Monoclinic WMoO6 from first principles

The starting structure is that of MoO3 (P2_1/m), with 1/2 of the Mo replaced by W in one ordered arrangement.

Structure relaxed by rVV10 in our DFT code. Also run on that structure: the hybrid HSE06@PBE (GPAW) and r2SCAN (our DFT code).

Computing times, on virtual CPUs of a shared Intel Xeon (Granite Rapids) server
Method | k-points | One run
rVV10 (our DFT code) | 7×7×4 | 1.7 min on 1 CPU
r2SCAN (our DFT code) | 7×7×4 | 84 s on 1 CPU
HSE06@PBE (GPAW) | 4×4×2 | not given
One run is the wall time to compute the 8-atom cell from scratch, at fixed geometry with those k-points, plus any analysis of its bands, orbitals and charges, which differs between methods.

Spin-orbit coupling is left out of the properties listed below, though the crystal holds W. The geometry comes from the rVV10 functional, which tends to make lattice constants too large, by up to about 3%.

{"space_group": "Pm (No. 6)", "abc_angstrom": [3.876, 3.746, 7.289], "angles": [90, 103.45, 90], "sites": [["O", "1b", 0.0918, 0.5, 0.6752], ["O", "1a", 0.9042, 0, 0.3254], ["O", "1a", 0.5546, 0, 0.6345], ["O", "1b", 0.4389, 0.5, 0.3632], ["O", "1b", 0.7269, 0.5, 0.9501], ["O", "1a", 0.2732, 0, 0.0487], ["Mo", "1b", 0.6543, 0.5, 0.713], ["W", "1a", 0.3562, 0, 0.2899]]}

Mo has 5 O at 1.69 to 2.13 Å; W has 5 O at 1.71 to 2.08 Å.

At 0 K, rVV10 finds no imaginary vibration at the zone centre.

Property | Method and value
Band gap (eV) | rVV10 gives 1.47, HSE06@PBE gives 3.05, r2SCAN gives 1.72
Formation energy (eV/atom) | rVV10 gives −2.176
Volume per atom (Å³) | rVV10 gives 12.86
Bulk modulus (GPa) | rVV10 gives 65
Shear modulus (GPa) | rVV10 gives 49
Highest TO phonon at Γ (cm⁻¹) | rVV10 gives 1001

In rVV10 the gap is indirect; the valence edge is mainly O p; the conduction edge is mainly Mo d and O p.